Tetragonal FePt3Ni12 from first principles

This crystal was built from FeCo3Ni12 (P4/mmm) by replacing Co by Pt.

Method
The geometry is from PBEsol (VASP, 450 eV cutoff) under symmetry constraints. Single-point runs followed with r2SCAN (VASP) and v2-sregTM (VASP). Values from the machine-learned potential MACE-MPA-0 follow a separate relaxation.

Computing times, on virtual CPUs of a shared AMD EPYC server
Method | k-points | One run
PBEsol (VASP) | 9×9×2 | not given
r2SCAN (VASP) | 9×9×2 | not given
v2-sregTM (VASP) | 9×9×2 | not given
MACE-MPA-0 | n/a | under 1 s on 1 CPU
PBEsol+DMFT (w2dynamics) | 10×10×2 | 22 min on 16 CPUs
One run is the wall time to compute the 16-atom cell from scratch, at fixed geometry with those k-points, plus any analysis of its bands, orbitals and charges, which differs between methods. DMFT's k-points and times are for primitive cells, which can have fewer atoms, and one run covers its bands and all the iterations of its loop.

v2-sregTM is a simplified and regularised form of Tao and Mo's meta-GGA. The density of states is a broadened average over interpolated bands, and can be 20% or more from the value at the Fermi level itself. The spins were started parallel, and another order may lie lower.

Structure
The crystal is tetragonal (P4/mmm). Its primitive cell in POSCAR format:
FePt3Ni12
1.0
3.5747 0 0
0 3.5747 0
0 0 14.2728
Fe Pt Ni
1 3 12
Direct
0 0 0
0 0 0.5
0 0 0.2464
0 0 0.7536
0.5 0.5 0
0.5 0.5 0.5
0.5 0.5 0.2446
0.5 0.5 0.7554
0 0.5 0.1175
0 0.5 0.8825
0.5 0 0.1175
0.5 0 0.8825
0 0.5 0.3729
0 0.5 0.6271
0.5 0 0.3729
0.5 0 0.6271

Properties
Property | Method and value
Formation energy (eV/atom) | PBEsol gives −0.066, MACE-MPA-0 gives −0.066
Spin moment per atom (μB) | PBEsol gives 0.72, r2SCAN gives 0.81, v2-sregTM gives 0.77
Volume per atom (Å³) | PBEsol gives 11.40, MACE-MPA-0 gives 11.97
Bulk modulus (GPa) | MACE-MPA-0 gives 213
Density of states within 0.4 eV of E_F (states/eV per atom) | PBEsol gives 1.35, r2SCAN gives 1.01, v2-sregTM gives 1.12

It has no band gap in PBEsol, and the states at the Fermi level are mainly Ni d. Dynamical mean-field theory (PBEsol+DMFT in w2dynamics; U = 6.6 eV and J = 0.82 eV on Fe d; U = 8.5 eV and J = 0.93 eV on Ni d) describes the paramagnet at 600 K. Such results depend on U and J. The paramagnet is a metal whose carriers scatter off the localised d electrons of Fe, so no mass enhancement is given. It has unscreened d moments of up to 2.5 μB.

Stability
At 0 K, MACE-MPA-0 finds no imaginary vibration in a supercell of 64 atoms.